Relaxed structures: CaCrF4

One point defect at a time was put into CaCrF4: F vacancy; Cr vacancy. The perfect cell has 24 atoms. Its lattice was held, and the atoms relaxed.

CaCrF4 (I4/mcm), spin-polarized, relaxed in PBEsol (GPAW):
{"group": "I4/mcm", "cell": {"a": 5.423, "c": 10.504}, "sites": [["Ca", "4a", 0, 0, 0.25], ["Cr", "4d", 0, 0.5, 0], ["F", "16l", 0.1821, 0.3179, 0.1306]]}

A neutral F vacancy in CaCrF4 (I4/mcm), 24-atom cell, spin-polarized, relaxed in r2SCAN (VASP):
23
Lattice="-2.7135 2.7135 5.2988 2.7135 -2.7135 5.2988 5.4271 5.4271 0" pbc="T T T"
F 0.985 1.731 1.396
F 4.476 3.736 1.388
Ca -0.038 0.046 2.669
Ca 2.701 2.724 2.656
F 6.423 3.71 3.799
F 1.71 0.981 3.903
F 4.416 1.703 3.92
F 1.039 3.753 3.923
F 3.726 4.411 3.933
F -1.047 1.666 3.954
Cr 5.442 2.729 5.243
Cr 2.721 0.007 5.29
Cr 2.669 5.383 5.294
Cr -0.063 2.651 5.394
F 4.458 1.745 6.646
F 6.446 3.733 6.622
F 1.731 0.985 6.695
F 0.997 3.71 6.72
F 3.736 4.476 6.687
Ca 0.046 -0.038 7.968
Ca 2.724 2.701 7.955
F 0.981 1.71 9.202
F 4.411 3.726 9.232

A neutral F vacancy in CaCrF4 (I4/mcm), 24-atom cell, spin-polarized, relaxed in PBEsol (GPAW):
23
Lattice="-2.7115 2.7115 5.2521 2.7115 -2.7115 5.2521 5.423 5.423 0" pbc="T T T"
F 0.971 1.727 1.38
F 4.484 3.725 1.388
Ca 2.696 2.722 2.632
Ca -0.04 0.046 2.652
F 6.412 3.7 3.767
F 1.722 0.969 3.861
F -1.031 1.681 3.918
F 4.435 1.724 3.87
F 1.019 3.731 3.864
F 3.706 4.429 3.896
Cr 2.711 -0.001 5.242
Cr 5.439 2.728 5.198
Cr -0.055 2.657 5.342
Cr 2.694 5.406 5.258
F 1.727 0.971 6.632
F 4.463 1.751 6.584
F 6.424 3.712 6.581
F 3.725 4.484 6.64
F 0.978 3.689 6.674
Ca 0.046 -0.04 7.904
Ca 2.722 2.696 7.884
F 0.969 1.722 9.113
F 4.429 3.706 9.148

A neutral Cr vacancy in CaCrF4 (I4/mcm), 24-atom cell, spin-polarized, relaxed in r2SCAN (VASP):
23
Lattice="-2.7135 2.7135 5.2988 2.7135 -2.7135 5.2988 5.4271 5.4271 0" pbc="T T T"
F 4.234 3.601 1.276
F 1.097 1.938 1.357
Ca 5.453 5.383 2.457
Ca 2.657 2.762 2.873
F -1.083 1.648 3.192
F 6.041 3.345 3.523
F 1.586 0.78 3.975
F 3.876 4.542 4.052
F 1.441 4.172 4.501
F 4.049 1.354 4.725
Cr 2.699 0.003 5.315
Cr 5.413 2.717 5.314
Cr 2.699 5.43 5.313
F 1.348 -1.348 5.906
F 3.956 6.687 6.126
F 3.583 4.252 6.575
F 1.92 1.114 6.656
F 4.786 2.09 7.106
F 1.051 3.783 7.439
Ca 5.365 5.471 7.756
Ca 2.745 2.674 8.172
F 0.763 1.604 9.274
F 4.524 3.894 9.351

A neutral Cr vacancy in CaCrF4 (I4/mcm), 24-atom cell, spin-polarized, relaxed in PBEsol (GPAW):
23
Lattice="-2.7115 2.7115 5.2521 2.7115 -2.7115 5.2521 5.423 5.423 0" pbc="T T T"
F 4.237 3.605 1.272
F 1.09 1.933 1.354
Ca 5.441 5.382 2.449
Ca 2.664 2.757 2.834
F -1.096 1.633 3.171
F 6.038 3.344 3.505
F 1.591 0.785 3.931
F 3.868 4.532 4.012
F 1.444 4.173 4.452
F 4.058 1.364 4.675
Cr 2.697 0.003 5.268
Cr 5.409 2.715 5.267
Cr 2.696 5.425 5.267
F 6.759 4.065 5.86
F 3.948 6.677 6.082
F 3.587 4.254 6.524
F 1.915 1.108 6.606
F 4.781 2.087 7.03
F 1.061 3.79 7.365
Ca 5.364 5.459 7.701
Ca 2.74 2.682 8.086
F 0.767 1.609 9.183
F 4.514 3.886 9.264
